Relaxed structures: Au2In5

In Au2In5 at 8 GPa, every In atom was replaced by Al, Ga, Sn or Bi. Each began in the structure of Au2In5, and the atoms and the lattice relaxed at 8 GPa within its symmetry.

Au2In5 (I4/mmm), at 8 GPa, relaxed in TPSS (VASP):
{"group": "I4/mmm", "cell": {"a": 3.201, "c": 28.059}, "sites": [["Au", "4e", 0, 0, 0.4344], ["In", "2a", 0, 0, 0], ["In", "4e", 0, 0, 0.1308], ["In", "4e", 0, 0, 0.2897]]}

Au2Al5 (I4/mmm), at 8 GPa, relaxed in PBE (VASP):
{"group": "I4/mmm", "cell": {"a": 2.89, "c": 26.166}, "sites": [["Al", "2a", 0, 0, 0], ["Al", "4e", 0, 0, 0.141], ["Al", "4e", 0, 0, 0.2862], ["Au", "4e", 0, 0, 0.4296]]}

Au2Al5 (I4/mmm), at 8 GPa, relaxed in TPSS (VASP):
{"group": "I4/mmm", "cell": {"a": 2.873, "c": 26.084}, "sites": [["Al", "2a", 0, 0, 0], ["Al", "4e", 0, 0, 0.1413], ["Al", "4e", 0, 0, 0.2861], ["Au", "4e", 0, 0, 0.4295]]}

Au2Ga5 (I4/mmm), at 8 GPa, relaxed in PBE (VASP):
{"group": "I4/mmm", "cell": {"a": 2.963, "c": 26.593}, "sites": [["Au", "4e", 0, 0, 0.4289], ["Ga", "2a", 0, 0, 0], ["Ga", "4e", 0, 0, 0.1408], ["Ga", "4e", 0, 0, 0.2866]]}

Au2Ga5 (I4/mmm), at 8 GPa, relaxed in TPSS (VASP):
{"group": "I4/mmm", "cell": {"a": 2.925, "c": 26.431}, "sites": [["Au", "4e", 0, 0, 0.4287], ["Ga", "2a", 0, 0, 0], ["Ga", "4e", 0, 0, 0.1416], ["Ga", "4e", 0, 0, 0.2863]]}

Au2Sn5 (I4/mmm), at 8 GPa, relaxed in PBE (VASP):
{"group": "I4/mmm", "cell": {"a": 3.348, "c": 27.811}, "sites": [["Au", "4e", 0, 0, 0.4337], ["Sn", "2a", 0, 0, 0], ["Sn", "4e", 0, 0, 0.1295], ["Sn", "4e", 0, 0, 0.2888]]}

Au2Sn5 (I4/mmm), at 8 GPa, relaxed in TPSS (VASP):
{"group": "I4/mmm", "cell": {"a": 3.319, "c": 27.601}, "sites": [["Au", "4e", 0, 0, 0.434], ["Sn", "2a", 0, 0, 0], ["Sn", "4e", 0, 0, 0.1294], ["Sn", "4e", 0, 0, 0.289]]}

Au2Bi5 (I4/mmm), at 8 GPa, relaxed in PBE (VASP):
{"group": "I4/mmm", "cell": {"a": 3.576, "c": 27.206}, "sites": [["Au", "4e", 0, 0, 0.4345], ["Bi", "2a", 0, 0, 0], ["Bi", "4e", 0, 0, 0.1273], ["Bi", "4e", 0, 0, 0.2898]]}

Au2Bi5 (I4/mmm), at 8 GPa, relaxed in TPSS (VASP):
{"group": "I4/mmm", "cell": {"a": 3.552, "c": 27.056}, "sites": [["Au", "4e", 0, 0, 0.4348], ["Bi", "2a", 0, 0, 0], ["Bi", "4e", 0, 0, 0.1271], ["Bi", "4e", 0, 0, 0.29]]}
